Relaxed structures: LaAgPbSb

Biaxial strain was applied to LaAgPbSb in the (110) plane. Positive strain is tensile. Indices refer to the conventional cell of the ordered crystal (P4/nmm). The atoms and the rest of the lattice relaxed, so that the only stress is the imposed one.

LaAgPbSb (P4/nmm), relaxed in LDA (CP2K):
{"group": "P4/nmm", "origin": 2, "cell": {"a": 4.548, "c": 9.917}, "sites": [["Ag", "2a", 0.25, 0.75, 0], ["La", "2c", 0.25, 0.25, 0.7465], ["Pb", "2c", 0.25, 0.25, 0.1712], ["Sb", "2b", 0.25, 0.75, 0.5]]}

LaAgPbSb (P4/nmm), +1.5% biaxial strain in the (110) plane, relaxed in PBE (VASP):
{"group": "Cmme", "cell": {"a": 6.524, "b": 6.699, "c": 10.275}, "sites": [["Ag", "4a", 0.25, 0, 0], ["La", "4g", 0, 0.25, 0.7421], ["Pb", "4g", 0, 0.25, 0.1743], ["Sb", "4b", 0.25, 0, 0.5]]}

LaAgPbSb (P4/nmm), +1.5% biaxial strain in the (110) plane, relaxed in LDA (CP2K):
{"group": "Cmme", "cell": {"a": 6.358, "b": 6.528, "c": 10.067}, "sites": [["Ag", "4a", 0.25, 0, 0], ["La", "4g", 0, 0.25, 0.7455], ["Pb", "4g", 0, 0.25, 0.1685], ["Sb", "4b", 0.25, 0, 0.5]]}

LaAgPbSb (P4/nmm), +3% biaxial strain in the (110) plane, relaxed in PBE (VASP):
{"group": "Cmme", "cell": {"a": 6.454, "b": 6.798, "c": 10.427}, "sites": [["Ag", "4a", 0.25, 0, 0], ["La", "4g", 0, 0.25, 0.7411], ["Pb", "4g", 0, 0.25, 0.1718], ["Sb", "4b", 0.25, 0, 0.5]]}

LaAgPbSb (P4/nmm), +3% biaxial strain in the (110) plane, relaxed in LDA (CP2K):
{"group": "Cmme", "cell": {"a": 6.291, "b": 6.624, "c": 10.216}, "sites": [["Ag", "4a", 0.25, 0, 0], ["La", "4g", 0, 0.25, 0.7445], ["Pb", "4g", 0, 0.25, 0.1658], ["Sb", "4b", 0.25, 0, 0.5]]}

LaAgPbSb (P4/nmm), +4.5% biaxial strain in the (110) plane, relaxed in PBE (VASP):
{"group": "Cmme", "cell": {"a": 6.389, "b": 6.897, "c": 10.579}, "sites": [["Ag", "4a", 0.25, 0, 0], ["La", "4g", 0, 0.25, 0.7393], ["Pb", "4g", 0, 0.25, 0.1693], ["Sb", "4b", 0.25, 0, 0.5]]}

LaAgPbSb (P4/nmm), +4.5% biaxial strain in the (110) plane, relaxed in LDA (CP2K):
{"group": "Cmme", "cell": {"a": 6.229, "b": 6.721, "c": 10.364}, "sites": [["Ag", "4a", 0.25, 0, 0], ["La", "4g", 0, 0.25, 0.7431], ["Pb", "4g", 0, 0.25, 0.1633], ["Sb", "4b", 0.25, 0, 0.5]]}

LaAgPbSb (P4/nmm), +4.5% biaxial strain in the (110) plane, other dimensions held, relaxed in PBE (VASP):
{"group": "Cmme", "cell": {"a": 6.6, "b": 6.897, "c": 10.579}, "sites": [["Ag", "4a", 0.25, 0, 0], ["La", "4g", 0, 0.25, 0.7393], ["Pb", "4g", 0, 0.25, 0.1673], ["Sb", "4b", 0.25, 0, 0.5]]}

LaAgPbSb (P4/nmm), +4.5% biaxial strain in the (110) plane, other dimensions held, relaxed in LDA (CP2K):
{"group": "Cmme", "cell": {"a": 6.431, "b": 6.721, "c": 10.364}, "sites": [["Ag", "4a", 0.25, 0, 0], ["La", "4g", 0, 0.25, 0.744], ["Pb", "4g", 0, 0.25, 0.161], ["Sb", "4b", 0.25, 0, 0.5]]}
